Relaxed structures: PtO2

Biaxial strain was applied to PtO2 in the (0001) plane. Positive strain is tensile. The atoms and the rest of the lattice relaxed, so that the only stress is the imposed one.

PtO2 (P-3m1), relaxed in PBE+D3(BJ) (VASP):
{"group": "P-3m1", "cell": {"a": 3.147, "c": 4.145}, "sites": [["O", "2d", "1/3", "2/3", 0.2264], ["Pt", "1a", 0, 0, 0]]}

PtO2 (P-3m1), +1.2% biaxial strain in the (0001) plane, relaxed in PBE+D3(BJ) (VASP):
{"group": "P-3m1", "cell": {"a": 3.184, "c": 4.085}, "sites": [["O", "2d", "1/3", "2/3", 0.2239], ["Pt", "1a", 0, 0, 0]]}

PtO2 (P-3m1), +2.4% biaxial strain in the (0001) plane, relaxed in PBE+D3(BJ) (VASP):
{"group": "P-3m1", "cell": {"a": 3.222, "c": 4.027}, "sites": [["O", "2d", "1/3", "2/3", 0.2214], ["Pt", "1a", 0, 0, 0]]}

PtO2 (P-3m1), +3.6% biaxial strain in the (0001) plane, relaxed in PBE+D3(BJ) (VASP):
{"group": "P-3m1", "cell": {"a": 3.26, "c": 3.97}, "sites": [["O", "2d", "1/3", "2/3", 0.2189], ["Pt", "1a", 0, 0, 0]]}

PtO2 (P-3m1), +3.6% biaxial strain in the (0001) plane, other dimensions held, relaxed in PBE+D3(BJ) (VASP):
{"group": "P-3m1", "cell": {"a": 3.26, "c": 4.145}, "sites": [["O", "2d", "1/3", "2/3", 0.2109], ["Pt", "1a", 0, 0, 0]]}
